Relaxed structures: RbHgBiBr3Cl3

In RbHgBiBr3Cl3, every Rb atom was replaced by Na, K or Cs. Each began in the structure of RbHgBiBr3Cl3, and the atoms and the lattice relaxed within its symmetry.

RbHgBiBr3Cl3 (P1), relaxed in AM05 (SIESTA):
9
Lattice="7.2662 -0.0329 0.0266 -3.6612 6.3051 0.0245 0.0263 0.0443 7.4437" pbc="T T T"
Br 1.393 2.266 2.112
Br 4.962 3.932 2.113
Cl 4.663 0.004 2.254
Hg 3.672 2.1 3.746
Bi 0.053 4.213 3.769
Cl -1.396 2.469 5.323
Cl 2.281 3.891 5.326
Br 2.869 0.086 5.482
Rb 6.982 0.011 7.302

NaHgBiBr3Cl3 (P1), relaxed in PBEsol (our DFT code) (doubtful: two programs disagree under PBEsol):
9
Lattice="7.2652 -0.1454 -0.2817 -3.7668 6.0939 -0.4776 -0.2983 -0.7211 6.747" pbc="T T T"
Cl 0.708 5.267 1.046
Br 4.674 2.962 1.243
Br 1.039 1.327 1.621
Hg 3.721 1.433 3.048
Bi 0.025 3.504 2.975
Cl 2.279 3.712 4.289
Br 2.887 -0.097 4.913
Cl -1.21 2.089 4.903
Na 5.644 -0.155 6.378

NaHgBiBr3Cl3 (P1), relaxed in AM05 (SIESTA):
9
Lattice="7.2355 -0.0782 -0.3061 -3.6941 6.145 -0.5077 -0.3154 -0.7591 6.9695" pbc="T T T"
Br 4.745 3.082 1.231
Cl 0.834 5.442 1.222
Br 1.147 1.404 1.645
Hg 3.65 1.516 3.134
Bi 0.006 3.574 3.055
Cl 2.317 3.662 4.457
Cl -1.288 2.023 4.918
Br 2.833 -0.171 5.074
Na 5.582 -0.139 6.55

KHgBiBr3Cl3 (P1), relaxed in PBEsol (our DFT code) (doubtful: it relaxed to a cell whose proportions differ from the given one's by over 8%):
9
Lattice="7.1948 -0.0965 0.0624 -3.6806 6.1941 0.0544 0.0683 0.1083 6.8902" pbc="T T T"
Br 1.306 2.17 1.906
Br 4.853 3.85 1.948
Cl 4.663 -0.023 1.962
Hg 3.636 2.042 3.483
Bi 0.064 4.129 3.533
Cl 2.25 3.903 5.047
Cl -1.348 2.438 5.088
Br 2.835 0.128 5.172
K 3.334 6.199 6.842

KHgBiBr3Cl3 (P1), relaxed in AM05 (SIESTA):
9
Lattice="7.2354 -0.0427 0.0305 -3.6537 6.2758 0.0208 0.036 0.0508 7.1304" pbc="T T T"
Br 1.37 2.227 1.964
Br 4.924 3.938 1.973
Cl 4.685 0.001 2.106
Hg 3.654 2.088 3.59
Bi 0.054 4.192 3.613
Cl 5.869 2.374 5.187
Cl 2.293 3.911 5.163
Br 2.818 0.085 5.317
K 6.965 0.008 6.986

CsHgBiBr3Cl3 (P1), relaxed in PBEsol (our DFT code) (doubtful: it relaxed to a cell whose proportions differ from the given one's by over 8%):
9
Lattice="7.2271 -0.0598 0.0545 -3.6651 6.2423 0.0496 0.0488 0.0834 7.6786" pbc="T T T"
Br 1.303 2.174 2.327
Br 4.887 3.831 2.31
Cl 0.942 6.196 2.353
Hg 3.683 2.057 3.86
Bi 0.074 4.162 3.918
Cl 2.243 3.903 5.426
Cl -1.38 2.576 5.535
Br 2.946 0.162 5.576
Cs 7.021 0.025 7.56

CsHgBiBr3Cl3 (P1), relaxed in AM05 (SIESTA):
9
Lattice="7.2962 -0.0252 0.0267 -3.6704 6.3309 0.021 0.019 0.0335 7.8259" pbc="T T T"
Br 1.413 2.293 2.298
Br 4.999 3.923 2.29
Cl 4.646 0 2.436
Hg 3.691 2.108 3.931
Bi 0.054 4.229 3.958
Cl -1.422 2.516 5.521
Cl 2.27 3.869 5.522
Br 2.92 0.087 5.683
Cs 6.993 0.011 7.687

CsHgBiBr3Cl3 (P1), held on the lattice of RbHgBiBr3Cl3, relaxed in r2SCAN (our DFT code) (doubtful: two programs disagree under PBEsol):
9
Lattice="7.3569 -0.1079 0.1004 -3.7719 6.2854 0.0637 0.1028 0.1351 7.252" pbc="T T T"
Br 4.865 3.848 2.138
Cl 1.042 6.138 2.089
Br 1.114 1.883 2.418
Hg 3.786 2.019 3.559
Bi 0.079 4.17 3.746
Cl 2.122 3.782 5.309
Br 3.391 0.247 5.412
Cl -1.526 3.047 5.526
Cs 7.337 0.143 6.819

CsHgBiBr3Cl3 (P1), held on the lattice of RbHgBiBr3Cl3, relaxed in PBEsol (our DFT code) (doubtful: two programs disagree under PBEsol):
9
Lattice="7.2161 -0.0784 0.0589 -3.6757 6.2213 0.053 0.0602 0.0975 7.2302" pbc="T T T"
Br 4.845 3.86 2.076
Br 1.253 2.045 2.186
Cl 1.065 6.183 2.193
Hg 3.666 2.048 3.586
Bi 0.054 4.152 3.691
Cl 2.11 3.693 5.28
Br 3.138 0.148 5.393
Cl -1.522 2.794 5.365
Cs 7.071 0.059 6.888

CsHgBiBr3Cl3 (P1), held on the lattice of RbHgBiBr3Cl3, relaxed in AM05 (SIESTA):
9
Lattice="7.2677 -0.0336 0.0277 -3.6624 6.3061 0.0254 0.0273 0.0458 7.4441" pbc="T T T"
Br 1.394 2.253 2.116
Br 4.964 3.935 2.098
Cl 4.699 0.019 2.286
Hg 3.666 2.102 3.724
Bi 0.043 4.218 3.761
Cl 5.779 2.586 5.387
Cl 2.192 3.743 5.368
Br 3.004 0.075 5.522
Cs 7.015 0.016 7.202
